Relaxed structures: Rb2NiSb2

The outermost plane of Sb on both faces of a (100) film of Rb2NiSb2 was replaced by P, As or Bi. The film has 20 atoms in its cell. They relaxed, at the in-plane lattice that an earlier step gave it.

A (100) film of Rb2NiSb2, about 7 Å thick (on the ordered crystal's own axes), relaxed in PBEsol:
20
Lattice="6.2935 0 0 0 14.2712 0 0 0 19.4689" pbc="T T F"
Sb 4.72 6.018 7.04
Sb 1.573 8.253 7.04
Rb 1.573 4.523 7.265
Rb 4.72 9.749 7.265
Rb 4.72 2.023 8.281
Rb 1.573 12.248 8.281
Ni 0 7.136 8.636
Ni 3.147 7.136 8.636
Sb 1.573 1.53 9.648
Sb 4.72 12.742 9.648
Sb 4.72 5.606 9.821
Sb 1.573 8.665 9.821
Ni 0 0 10.833
Ni 3.147 0 10.833
Rb 1.573 5.113 11.188
Rb 4.72 9.159 11.188
Rb 4.72 2.613 12.204
Rb 1.573 11.658 12.204
Sb 1.573 1.118 12.429
Sb 4.72 13.153 12.429

A (100) film of Rb2NiSb2, about 7 Å thick (on the ordered crystal's own axes), relaxed in r2SCAN:
20
Lattice="6.2935 0 0 0 14.2712 0 0 0 19.4689" pbc="T T F"
Sb 4.72 5.964 6.938
Sb 1.573 8.308 6.938
Rb 1.573 4.455 7.197
Rb 4.72 9.816 7.197
Rb 4.72 1.996 8.286
Rb 1.573 12.275 8.286
Ni 0 7.136 8.488
Ni 3.147 7.136 8.488
Sb 1.573 1.523 9.742
Sb 4.72 5.613 9.727
Sb 1.573 8.658 9.727
Sb 4.72 12.748 9.742
Ni 0 0 10.981
Ni 3.147 0 10.981
Rb 1.573 5.139 11.183
Rb 4.72 9.132 11.183
Rb 4.72 2.68 12.272
Rb 1.573 11.591 12.272
Sb 1.573 1.172 12.531
Sb 4.72 13.099 12.531

A (100) film of Rb2NiSb2, about 7 Å thick (on the ordered crystal's own axes), with P for the outermost Sb, relaxed in PBEsol:
20
Lattice="6.2935 0 0 0 14.2712 0 0 0 18.389" pbc="T T F"
Rb 1.573 5.02 6.455
Rb 4.72 9.251 6.455
P 4.72 5.946 7.412
P 1.573 8.325 7.412
Rb 4.72 2.532 7.936
Rb 1.573 11.739 7.936
Ni 0 7.136 8.338
Ni 3.147 7.136 8.338
Sb 1.573 1.149 8.422
Sb 4.72 13.123 8.422
Sb 4.72 5.987 9.967
Sb 1.573 8.284 9.967
Ni 0 0 10.051
Ni 3.147 0 10.051
Rb 1.573 4.604 10.453
Rb 4.72 9.668 10.453
P 1.573 1.19 10.977
P 4.72 13.081 10.977
Rb 4.72 2.116 11.934
Rb 1.573 12.156 11.934

A (100) film of Rb2NiSb2, about 7 Å thick (on the ordered crystal's own axes), with P for the outermost Sb, relaxed in r2SCAN:
20
Lattice="6.2935 0 0 0 14.2712 0 0 0 18.389" pbc="T T F"
Rb 1.573 4.932 6.446
Rb 4.72 9.339 6.446
P 4.72 5.966 7.307
P 1.573 8.305 7.307
Rb 4.72 2.489 7.816
Rb 1.573 11.783 7.816
Ni 0 7.136 8.273
Ni 3.147 7.136 8.273
Sb 1.573 1.227 8.538
Sb 4.72 13.044 8.538
Sb 4.72 5.909 9.851
Sb 1.573 8.363 9.851
Ni 0 0 10.116
Ni 3.147 0 10.116
Rb 1.573 4.647 10.573
Rb 4.72 9.624 10.573
P 1.573 1.169 11.082
P 4.72 13.102 11.082
Rb 4.72 2.203 11.943
Rb 1.573 12.068 11.943

A (100) film of Rb2NiSb2, about 7 Å thick (on the ordered crystal's own axes), with As for the outermost Sb, relaxed in PBEsol:
20
Lattice="6.2935 0 0 0 14.2712 0 0 0 18.389" pbc="T T F"
Rb 1.573 4.908 6.397
Rb 4.72 9.363 6.397
As 4.72 5.869 7.163
As 1.573 8.402 7.163
Rb 4.72 2.443 7.945
Rb 1.573 11.829 7.945
Ni 0 7.136 8.231
Ni 3.147 7.136 8.231
Sb 1.573 1.185 8.58
Sb 4.72 13.086 8.58
Sb 4.72 5.951 9.809
Sb 1.573 8.321 9.809
Ni 0 0 10.158
Ni 3.147 0 10.158
Rb 1.573 4.693 10.444
Rb 4.72 9.578 10.444
As 1.573 1.266 11.226
As 4.72 13.005 11.226
Rb 4.72 2.227 11.992
Rb 1.573 12.044 11.992

A (100) film of Rb2NiSb2, about 7 Å thick (on the ordered crystal's own axes), with As for the outermost Sb, relaxed in r2SCAN:
20
Lattice="6.2935 0 0 0 14.2712 0 0 0 18.389" pbc="T T F"
Rb 1.573 4.796 6.439
Rb 4.72 9.476 6.439
As 4.72 5.903 7.032
As 1.573 8.368 7.032
Rb 4.72 2.361 7.783
Rb 1.573 11.91 7.783
Ni 0 7.136 8.163
Ni 3.147 7.136 8.163
Sb 1.573 1.294 8.726
Sb 4.72 12.977 8.726
Sb 4.72 5.842 9.663
Sb 1.573 8.429 9.663
Ni 0 0 10.226
Ni 3.147 0 10.226
Rb 1.573 4.775 10.606
Rb 4.72 9.496 10.606
As 1.573 1.232 11.357
As 4.72 13.039 11.357
Rb 4.72 2.34 11.95
Rb 1.573 11.931 11.95

A (100) film of Rb2NiSb2, about 7 Å thick (on the ordered crystal's own axes), with Bi for the outermost Sb, relaxed in PBEsol:
20
Lattice="6.2935 0 0 0 14.2712 0 0 0 18.389" pbc="T T F"
Bi 4.72 6.09 6.193
Bi 1.573 8.181 6.193
Rb 1.573 4.44 6.827
Rb 4.72 9.831 6.827
Rb 4.72 1.871 7.784
Rb 1.573 12.4 7.784
Ni 0 7.136 8.009
Ni 3.147 7.136 8.009
Sb 4.72 5.528 9.058
Sb 1.573 8.743 9.058
Sb 1.573 1.607 9.331
Sb 4.72 12.664 9.331
Ni 0 0 10.38
Ni 3.147 0 10.38
Rb 1.573 5.264 10.605
Rb 4.72 9.007 10.605
Rb 4.72 2.696 11.562
Rb 1.573 11.575 11.562
Bi 1.573 1.045 12.196
Bi 4.72 13.226 12.196

A (100) film of Rb2NiSb2, about 7 Å thick (on the ordered crystal's own axes), with Bi for the outermost Sb, relaxed in r2SCAN:
20
Lattice="6.2935 0 0 0 14.2712 0 0 0 18.389" pbc="T T F"
Bi 4.72 6.028 6.114
Bi 1.573 8.243 6.114
Rb 1.573 4.387 6.753
Rb 4.72 9.884 6.753
Rb 4.72 1.866 7.797
Rb 1.573 12.405 7.797
Ni 0 7.136 7.883
Ni 3.147 7.136 7.883
Sb 4.72 5.542 8.991
Sb 1.573 8.729 8.991
Sb 1.573 1.594 9.398
Sb 4.72 12.677 9.398
Ni 0 0 10.506
Ni 3.147 0 10.506
Rb 1.573 5.27 10.592
Rb 4.72 9.001 10.592
Rb 4.72 2.748 11.636
Rb 1.573 11.523 11.636
Bi 1.573 1.108 12.275
Bi 4.72 13.163 12.275
